Relaxed structures: Sc2Pd4ZnIn

Films of Sc2Pd4ZnIn with (10-10) faces were cut to different thicknesses. Each has the bulk's composition, and bare surfaces. Indices refer to the conventional cell of the ordered crystal (R-3m). On the cubic axes of the simpler crystal in which Zn and In aren't told apart, (10-10) is of the type {211}. The in-plane lattice was held at the bulk's, and all atoms relaxed.

The (10-10) surface of Sc2Pd4ZnIn (R-3m), 3.9 Å film, relaxed in r2SCAN:
24
Lattice="4.5402 0 0 0 22.3286 0 0 0 15.6023" pbc="T T F"
In 2.27 18.625 6.331
Sc 2.27 1.782 6.53
Zn 2.27 7.474 6.619
Sc 2.27 12.951 6.596
Pd 2.27 21.39 6.643
Pd 2.27 10.204 6.661
Pd 2.27 4.879 6.761
Pd 2.27 15.88 6.768
Pd 0 17.547 7.67
Pd 0 0.88 7.776
In 0 3.721 7.801
Pd 0 6.562 7.826
Sc 0 9.349 7.837
Zn 0 14.886 7.801
Sc 0 20.422 7.765
Pd 0 12.225 7.932
Pd 2.27 2.564 8.841
Pd 2.27 13.892 8.835
Pd 2.27 19.568 8.941
Pd 2.27 8.382 8.959
Sc 2.27 16.82 9.007
Zn 2.27 22.297 8.983
Sc 2.27 5.661 9.072
In 2.27 11.147 9.272

The (10-10) surface of Sc2Pd4ZnIn (R-3m), 3.9 Å film, relaxed in PBEsol:
24
Lattice="4.507 0 0 0 22.1645 0 0 0 15.6023" pbc="T T F"
In 2.254 18.483 6.323
Sc 2.254 1.76 6.511
Zn 2.254 7.433 6.625
Sc 2.254 12.869 6.579
Pd 2.254 21.233 6.635
Pd 2.254 10.147 6.689
Pd 2.254 4.854 6.791
Pd 2.254 15.775 6.785
Pd 0 17.431 7.702
Pd 0 0.877 7.764
In 0 3.694 7.801
Pd 0 6.511 7.838
Sc 0 9.274 7.843
Zn 0 14.776 7.801
Sc 0 20.279 7.759
Pd 0 12.122 7.9
Pd 2.254 2.534 8.812
Pd 2.254 13.778 8.817
Pd 2.254 19.406 8.914
Pd 2.254 8.32 8.967
Sc 2.254 16.683 9.023
Zn 2.254 22.12 8.978
Sc 2.254 5.628 9.092
In 2.254 11.07 9.279

The (10-10) surface of Sc2Pd4ZnIn (R-3m), 5.2 Å film, relaxed in r2SCAN:
32
Lattice="4.5402 0 0 0 22.3286 0 0 0 16.9035" pbc="T T F"
In 2.27 18.643 6.469
Sc 2.27 1.829 6.705
Zn 2.27 7.599 6.731
Sc 2.27 13.11 6.721
Pd 2.27 4.992 6.768
Pd 2.27 10.298 6.769
Pd 2.27 21.421 6.805
Pd 2.27 15.884 6.868
In 0 3.74 7.51
Pd 0 17.515 7.541
Pd 0 0.848 7.726
Pd 0 6.592 7.652
Sc 0 9.272 7.693
Pd 0 12.124 7.709
Zn 0 14.839 7.682
Sc 0 20.33 7.679
Zn 2.27 0.047 9.221
Pd 2.27 2.762 9.194
Sc 2.27 5.614 9.21
Pd 2.27 14.038 9.178
Sc 2.27 16.884 9.225
Pd 2.27 8.294 9.251
In 2.27 11.146 9.393
Pd 2.27 19.699 9.362
Pd 0 21.33 10.035
Pd 0 4.588 10.134
Pd 0 9.894 10.135
Pd 0 15.793 10.098
Sc 0 1.775 10.182
Zn 0 7.287 10.172
Sc 0 13.057 10.199
In 0 18.571 10.434

The (10-10) surface of Sc2Pd4ZnIn (R-3m), 5.2 Å film, relaxed in PBEsol:
32
Lattice="4.507 0 0 0 22.1645 0 0 0 16.9035" pbc="T T F"
In 2.254 18.493 6.49
Sc 2.254 1.801 6.675
Zn 2.254 7.537 6.735
Sc 2.254 12.999 6.733
Pd 2.254 4.947 6.782
Pd 2.254 10.232 6.806
Pd 2.254 21.265 6.823
Pd 2.254 15.757 6.901
In 0 3.689 7.493
Pd 0 17.362 7.571
Pd 0 0.834 7.728
Pd 0 6.516 7.659
Sc 0 9.182 7.694
Zn 0 14.701 7.688
Sc 0 20.165 7.667
Pd 0 12.016 7.763
Pd 2.254 2.761 9.14
Zn 2.254 0.076 9.216
Sc 2.254 5.594 9.209
Pd 2.254 8.261 9.245
Pd 2.254 13.942 9.176
Sc 2.254 16.775 9.236
Pd 2.254 19.579 9.333
In 2.254 11.087 9.411
Pd 0 21.184 10.002
Pd 0 4.545 10.097
Pd 0 9.829 10.121
Pd 0 15.676 10.08
Sc 0 1.777 10.17
Zn 0 7.239 10.168
Sc 0 12.976 10.229
In 0 18.448 10.414

The (10-10) surface of Sc2Pd4ZnIn (R-3m), 6.5 Å film, relaxed in r2SCAN:
40
Lattice="4.5402 0 0 0 22.3286 0 0 0 18.2047" pbc="T T F"
In 2.27 18.644 6.459
Sc 2.27 1.772 6.571
Pd 2.27 4.917 6.616
Zn 2.27 7.548 6.626
Pd 2.27 10.214 6.609
Sc 2.27 13.11 6.591
Pd 2.27 21.4 6.739
Pd 2.27 15.88 6.8
In 0 3.766 7.589
Pd 0 6.614 7.714
Sc 0 9.304 7.716
Pd 0 0.925 7.817
Pd 0 12.223 7.793
Zn 0 14.913 7.822
Pd 0 17.627 7.786
Sc 0 20.445 7.796
Pd 2.27 2.73 8.984
Sc 2.27 5.588 9.032
Zn 2.27 0 9.102
Pd 2.27 8.343 9.144
In 2.27 11.164 9.102
Pd 2.27 13.986 9.06
Sc 2.27 16.74 9.173
Pd 2.27 19.598 9.221
Sc 0 1.884 10.409
Pd 0 4.701 10.419
Zn 0 7.416 10.383
Pd 0 10.105 10.412
Pd 0 21.403 10.388
Sc 0 13.024 10.488
Pd 0 15.715 10.49
In 0 18.563 10.616
Pd 2.27 6.449 11.405
Pd 2.27 0.929 11.466
Sc 2.27 9.219 11.614
Pd 2.27 12.115 11.595
Zn 2.27 14.78 11.579
Pd 2.27 17.411 11.588
Sc 2.27 20.557 11.634
In 2.27 3.685 11.746

The (10-10) surface of Sc2Pd4ZnIn (R-3m), 6.5 Å film, relaxed in PBEsol:
40
Lattice="4.507 0 0 0 22.1645 0 0 0 18.2047" pbc="T T F"
In 2.254 18.515 6.467
Sc 2.254 1.771 6.578
Pd 2.254 4.879 6.646
Zn 2.254 7.497 6.642
Pd 2.254 10.152 6.622
Sc 2.254 13.011 6.594
Pd 2.254 15.764 6.802
Pd 2.254 21.257 6.751
In 0 3.735 7.625
Pd 0 6.556 7.736
Sc 0 9.233 7.722
Pd 0 0.915 7.828
Pd 0 12.129 7.802
Zn 0 14.8 7.824
Pd 0 17.483 7.776
Sc 0 20.29 7.797
Pd 2.254 2.702 8.989
Sc 2.254 5.546 9.046
Pd 2.254 13.88 9.05
Zn 2.254 0 9.102
In 2.254 11.082 9.102
Pd 2.254 8.285 9.155
Sc 2.254 16.619 9.158
Pd 2.254 19.463 9.215
Sc 0 1.874 10.408
Pd 0 4.681 10.428
Zn 0 7.364 10.38
Pd 0 10.036 10.402
Pd 0 21.249 10.377
Sc 0 12.932 10.482
Pd 0 15.609 10.469
In 0 18.429 10.579
Pd 2.254 6.4 11.403
Pd 2.254 0.907 11.453
Sc 2.254 9.154 11.61
Pd 2.254 12.013 11.582
Zn 2.254 14.667 11.562
Pd 2.254 17.286 11.558
Sc 2.254 20.393 11.627
In 2.254 3.65 11.737
